Relaxed structures: TaIrCo4

Biaxial strain was applied to TaIrCo4 in the (001) plane. Positive strain is tensile. The atoms and the rest of the lattice relaxed, so that the only stress is the imposed one.

TaIrCo4 (F-43m), spin-polarized, relaxed in LDA (our DFT code) (doubtful):
{"group": "F-43m", "cell": {"a": 6.504}, "sites": [["Co", "16e", 0.124, 0.124, 0.376], ["Ir", "4d", 0.25, 0.25, 0.75], ["Ta", "4a", 0, 0, 0]]}

TaIrCo4 (F-43m), -1.5% biaxial strain in the (001) plane, spin-polarized, relaxed in PBEsol (VASP):
{"group": "I-4m2", "cell": {"a": 4.582, "c": 6.666}, "sites": [["Co", "8i", 0, 0.2484, 0.3755], ["Ir", "2d", 0, 0.5, 0.75], ["Ta", "2a", 0, 0, 0]]}

TaIrCo4 (F-43m), -1.5% biaxial strain in the (001) plane, spin-polarized, relaxed in LDA (our DFT code) (doubtful):
{"group": "I-4m2", "cell": {"a": 4.53, "c": 6.591}, "sites": [["Co", "8i", 0, 0.2477, 0.3759], ["Ir", "2d", 0, 0.5, 0.75], ["Ta", "2a", 0, 0, 0]]}

TaIrCo4 (F-43m), -1.5% biaxial strain in the (001) plane, spin-polarized, relaxed in r2SCAN (our DFT code) (doubtful):
{"group": "I-4m2", "cell": {"a": 4.64, "c": 6.764}, "sites": [["Co", "8i", 0, 0.2497, 0.3752], ["Ir", "2d", 0, 0.5, 0.75], ["Ta", "2a", 0, 0, 0]]}

TaIrCo4 (F-43m), -0.75% biaxial strain in the (001) plane, spin-polarized, relaxed in PBEsol (VASP):
{"group": "I-4m2", "cell": {"a": 4.617, "c": 6.624}, "sites": [["Co", "8i", 0, 0.2485, 0.3756], ["Ir", "2d", 0, 0.5, 0.75], ["Ta", "2a", 0, 0, 0]]}

TaIrCo4 (F-43m), -0.75% biaxial strain in the (001) plane, spin-polarized, relaxed in LDA (our DFT code) (doubtful):
{"group": "I-4m2", "cell": {"a": 4.565, "c": 6.546}, "sites": [["Co", "8i", 0, 0.2478, 0.3759], ["Ir", "2d", 0, 0.5, 0.75], ["Ta", "2a", 0, 0, 0]]}

TaIrCo4 (F-43m), -0.75% biaxial strain in the (001) plane, spin-polarized, relaxed in r2SCAN (our DFT code) (doubtful):
{"group": "I-4m2", "cell": {"a": 4.676, "c": 6.714}, "sites": [["Co", "8i", 0, 0.2496, 0.3753], ["Ir", "2d", 0, 0.5, 0.75], ["Ta", "2a", 0, 0, 0]]}

TaIrCo4 (F-43m), +0.75% biaxial strain in the (001) plane, spin-polarized, relaxed in PBEsol (VASP):
{"group": "I-4m2", "cell": {"a": 4.687, "c": 6.534}, "sites": [["Co", "8i", 0, 0.2488, 0.3757], ["Ir", "2d", 0, 0.5, 0.75], ["Ta", "2a", 0, 0, 0]]}

TaIrCo4 (F-43m), +0.75% biaxial strain in the (001) plane, spin-polarized, relaxed in LDA (our DFT code) (doubtful):
{"group": "I-4m2", "cell": {"a": 4.634, "c": 6.464}, "sites": [["Co", "8i", 0, 0.2482, 0.3761], ["Ir", "2d", 0, 0.5, 0.75], ["Ta", "2a", 0, 0, 0]]}

TaIrCo4 (F-43m), +0.75% biaxial strain in the (001) plane, spin-polarized, relaxed in r2SCAN (our DFT code) (doubtful):
{"group": "I-4m2", "cell": {"a": 4.746, "c": 6.611}, "sites": [["Co", "8i", 0, 0.2494, 0.6249], ["Ir", "2c", 0, 0.5, 0.25], ["Ta", "2a", 0, 0, 0]]}

TaIrCo4 (F-43m), +1.5% biaxial strain in the (001) plane, spin-polarized, relaxed in PBEsol (VASP) (doubtful):
{"group": "I-4m2", "cell": {"a": 4.722, "c": 6.49}, "sites": [["Co", "8i", 0, 0.2489, 0.3758], ["Ir", "2d", 0, 0.5, 0.75], ["Ta", "2a", 0, 0, 0]]}

TaIrCo4 (F-43m), +1.5% biaxial strain in the (001) plane, spin-polarized, relaxed in LDA (our DFT code) (doubtful):
{"group": "I-4m2", "cell": {"a": 4.668, "c": 6.424}, "sites": [["Co", "8i", 0, 0.2484, 0.3761], ["Ir", "2d", 0, 0.5, 0.75], ["Ta", "2a", 0, 0, 0]]}

TaIrCo4 (F-43m), +1.5% biaxial strain in the (001) plane, spin-polarized, relaxed in r2SCAN (our DFT code) (doubtful):
{"group": "I-4m2", "cell": {"a": 4.782, "c": 6.563}, "sites": [["Co", "8i", 0, 0.2494, 0.375], ["Ir", "2d", 0, 0.5, 0.75], ["Ta", "2a", 0, 0, 0]]}

TaIrCo4 (F-43m), +1.5% biaxial strain in the (001) plane, other dimensions held, spin-polarized, relaxed in PBEsol (VASP):
{"group": "I-4m2", "cell": {"a": 4.722, "c": 6.579}, "sites": [["Co", "8i", 0, 0.2488, 0.3757], ["Ir", "2d", 0, 0.5, 0.75], ["Ta", "2a", 0, 0, 0]]}

TaIrCo4 (F-43m), +1.5% biaxial strain in the (001) plane, other dimensions held, spin-polarized, relaxed in LDA (our DFT code) (doubtful):
{"group": "I-4m2", "cell": {"a": 4.668, "c": 6.505}, "sites": [["Co", "8i", 0, 0.2484, 0.376], ["Ir", "2d", 0, 0.5, 0.75], ["Ta", "2a", 0, 0, 0]]}

TaIrCo4 (F-43m), +1.5% biaxial strain in the (001) plane, other dimensions held, spin-polarized, relaxed in r2SCAN (our DFT code) (doubtful):
{"group": "I-4m2", "cell": {"a": 4.782, "c": 6.663}, "sites": [["Co", "8i", 0, 0.2494, 0.3751], ["Ir", "2d", 0, 0.5, 0.75], ["Ta", "2a", 0, 0, 0]]}
